Sc4PdPt3Zn2 (Cm)

This crystal was built from Sc2Pd2Zn (Immm) by replacing 75% of the Pd by Pt in an ordered pattern.

How was it computed?
The geometry is from r2SCAN (500 eV cutoff) under symmetry constraints. Values from the hybrid HISS, PBEsol and the machine-learned potential MACE-MPA-0 follow a separate relaxation.

Computing times, on virtual CPUs of a shared Intel Xeon server
Method | k-points | One run
r2SCAN | 6×6×5 | 3.3 min on 2 CPUs
PBEsol | 6×6×5 | 4.4 min on 1 CPU
HISS | 6×6×5 | 4 min on 8 CPUs
MACE-MPA-0 | n/a | 1.2 s on 1 CPU
One run is the wall time to compute the 10-atom cell from scratch, at fixed geometry with those k-points, plus any analysis of its bands, orbitals and charges, which differs between methods.

HISS tends to make a metal's bands too wide and its moments too large, so a GGA is often nearer to measurement. HISS is a doubly range-separated hybrid on PBE, with exact exchange only at middle range. The density of states is a broadened average over interpolated bands, and can be 20% or more from the value at the Fermi level itself.

What does the calculation predict?
Property | r2SCAN | HISS | PBEsol | MACE-MPA-0
Formation energy (eV/atom) | −1.025 | n/a | −0.939 | −0.938
Volume per atom (Å³) | 18.00 | 18.07 | 17.64 | 18.37
Bulk modulus (GPa) | n/a | n/a | 133 | 107
Density of states within 0.4 eV of E_F (states/eV per atom) | 0.60 | 0.43 | 0.64 | n/a
Shear modulus (GPa) | n/a | n/a | 45 | 31
Debye temperature from elasticity (K) | n/a | n/a | 280 | 235

It has no band gap in r2SCAN. It has none in HISS either.

What is known of its stability?
At 0 K, r2SCAN finds no imaginary vibration at the zone centre. Its r2SCAN energy of mixing from Sc2Pd2Zn and Sc2Pt2Zn in the Immm structure is −4 meV/atom.

Where are the atoms?
{"space_group": "Cm (No. 8)", "abc_angstrom": [6.978, 7.67, 6.977], "angles": [90, 105.43, 90], "sites": [["Sc", "4b", 0.4968, 0.198, 0.9988], ["Sc", "4b", 0.0011, 0.1996, 0.5032], ["Zn", "2a", 0.7502, 0, 0.7489], ["Zn", "2a", 0.2503, 0, 0.2508], ["Pt", "2a", 0.131, 0, 0.8699], ["Pt", "2a", 0.6334, 0, 0.365], ["Pt", "2a", 0.3694, 0, 0.6323], ["Pd", "2a", 0.8699, 0, 0.1293]]}